Relaxed structures: HfZrN2

In HfZrN2, one Hf atom in 9 was replaced by Na, Ti or Pb. All runs used one cell of 36 atoms, in which the atoms and the lattice relaxed.

Na substituting for Hf in HfZrN2 (P-6m2), 1 in 9, relaxed in r2SCAN (VASP):
{"group": "R3m", "cell": {"a": 9.486, "c": 16.377}, "sites": [["Hf", "3a", 0, 0, 0.2769], ["Hf", "3a", 0, 0, 0.6121], ["Hf", "18c", 0.0039, 0.3337, 0.9442], ["N", "9b", 0.0989, 0.5494, 0.6948], ["N", "9b", 0.0993, 0.5497, 0.5269], ["N", "9b", 0.1078, 0.5539, 0.3584], ["N", "9b", 0.1079, 0.554, 0.1972], ["N", "9b", 0.1099, 0.5549, 0.863], ["N", "9b", 0.111, 0.5555, 0.0265], ["Na", "3a", 0, 0, 0.9441], ["Zr", "9b", 0.2184, 0.1092, 0.1091], ["Zr", "9b", 0.2187, 0.1094, 0.7788], ["Zr", "9b", 0.2195, 0.1098, 0.4457]]}

Na substituting for Hf in HfZrN2 (P-6m2), 1 in 9, relaxed in PBEsol (VASP):
{"group": "R3m", "cell": {"a": 9.434, "c": 16.256}, "sites": [["Hf", "3a", 0, 0, 0.2771], ["Hf", "3a", 0, 0, 0.6121], ["Hf", "18c", 0.0036, 0.3334, 0.9443], ["N", "9b", 0.0994, 0.5497, 0.6952], ["N", "9b", 0.0998, 0.5499, 0.5265], ["N", "9b", 0.1087, 0.5543, 0.1968], ["N", "9b", 0.1088, 0.5544, 0.3589], ["N", "9b", 0.1104, 0.5552, 0.8627], ["N", "9b", 0.111, 0.5555, 0.0268], ["Na", "3a", 0, 0, 0.9439], ["Zr", "9b", 0.2189, 0.1095, 0.1089], ["Zr", "9b", 0.2196, 0.1098, 0.7789], ["Zr", "9b", 0.2199, 0.11, 0.4457]]}

Pb substituting for Hf in HfZrN2 (P-6m2), 1 in 9, relaxed in r2SCAN (VASP):
{"group": "R3m", "cell": {"a": 9.573, "c": 16.435}, "sites": [["Hf", "3a", 0, 0, 0.2784], ["Hf", "3a", 0, 0, 0.9445], ["Hf", "18c", 0.0032, 0.3362, 0.6111], ["N", "9b", 0.0847, 0.5423, 0.3638], ["N", "9b", 0.0855, 0.5428, 0.191], ["N", "9b", 0.1072, 0.5536, 0.8637], ["N", "9b", 0.109, 0.5545, 0.0254], ["N", "9b", 0.1109, 0.5555, 0.5297], ["N", "9b", 0.1111, 0.2221, 0.0267], ["Pb", "3a", 0, 0, 0.61], ["Zr", "9b", 0.2162, 0.1081, 0.7754], ["Zr", "9b", 0.2164, 0.1082, 0.1134], ["Zr", "9b", 0.2193, 0.1096, 0.4444]]}

Pb substituting for Hf in HfZrN2 (P-6m2), 1 in 9, relaxed in PBEsol (VASP):
{"group": "R3m", "cell": {"a": 9.516, "c": 16.312}, "sites": [["Hf", "3a", 0, 0, 0.2779], ["Hf", "3a", 0, 0, 0.6119], ["Hf", "18c", 0.0032, 0.3361, 0.9444], ["N", "9b", 0.0859, 0.5429, 0.6973], ["N", "9b", 0.0873, 0.5437, 0.524], ["N", "9b", 0.1078, 0.5539, 0.1968], ["N", "9b", 0.1095, 0.5547, 0.359], ["N", "9b", 0.111, 0.2219, 0.196], ["N", "9b", 0.111, 0.222, 0.3604], ["Pb", "3a", 0, 0, 0.9435], ["Zr", "9b", 0.2171, 0.1085, 0.4469], ["Zr", "9b", 0.2171, 0.1086, 0.1086], ["Zr", "9b", 0.2207, 0.1103, 0.7777]]}
